Crystal record: ZrCr6Ge6 (P6/mmm)

The starting structure is that of ZrMn6Ge6 (P6/mmm), with Mn replaced by Cr.

Method
VASP relaxed the atoms and the lattice in PBE, with PBE PAW potentials (Cr_pv, Ge_d, Zr_sv), a 520 eV cutoff, Gaussian smearing of 0.1 eV and 6×6×3 k-points along the computed cell's own vectors. The spins are collinear and spin–orbit coupling is left out, so no moment has an orbital part. An atom's moment is the part within a sphere round it, so the atoms' moments needn't add up to the cell's.

Computing times, on virtual CPUs of a shared server
Method | k-points | Work | Runs | Total CPU time
PBE (VASP) | 6×6×3 | 1 cell of 13 atoms, relaxed | 5 | 3.6 h
A total includes any relaxation, mostly from another method's geometry, and further runs for band edges, spin states, other properties or references, whose cells and meshes can differ.

The PBE formation energy is against the pure elements, each relaxed by the same method, and has no fitted corrections. In a test on known compounds, such values lay typically 0.05 eV per atom from measured enthalpies, and over 0.18 in one case of ten. It doesn't show whether the crystal is stable against other compounds.

Results
Property | Method and value
Net spin moment of the 13-atom cell | PBE gives 0.00 μB
Formation energy | PBE gives −0.186 eV/atom
Volume | PBE gives 14.10 Å³ per atom

In PBE the state given has no atom with a moment of 0.1 μB or more, and no gap or one of under 0.1 eV. Its spins started with sizes of 3 μB on Cr. The crystal was first relaxed from a start with parallel spins, and two other patterns of signs were then tried at that geometry. Both ended with much the same moments as the first. An order that wasn't tried may lie lower. The relaxation kept the symmetry of the atoms and their starting spins. Any distortions of under 0.02 Å were then averaged out.

Structure
The crystal is hexagonal, P6/mmm (No. 191), with a = 5.053 Å, c = 8.292 Å. These and the sites are of the conventional cell, and the computed one has 13 atoms.

Element | Site | Position | Spin moment in PBE (μB)
Cr | 6i | 0, 1/2, 0.2513 | 0.00
Ge | 2e | 0, 0, 0.1567 | 0.00
Ge | 2d | 1/3, 2/3, 1/2 | 0.00
Ge | 2c | 1/3, 2/3, 0 | 0.00
Zr | 1b | 0, 0, 1/2 | 0.00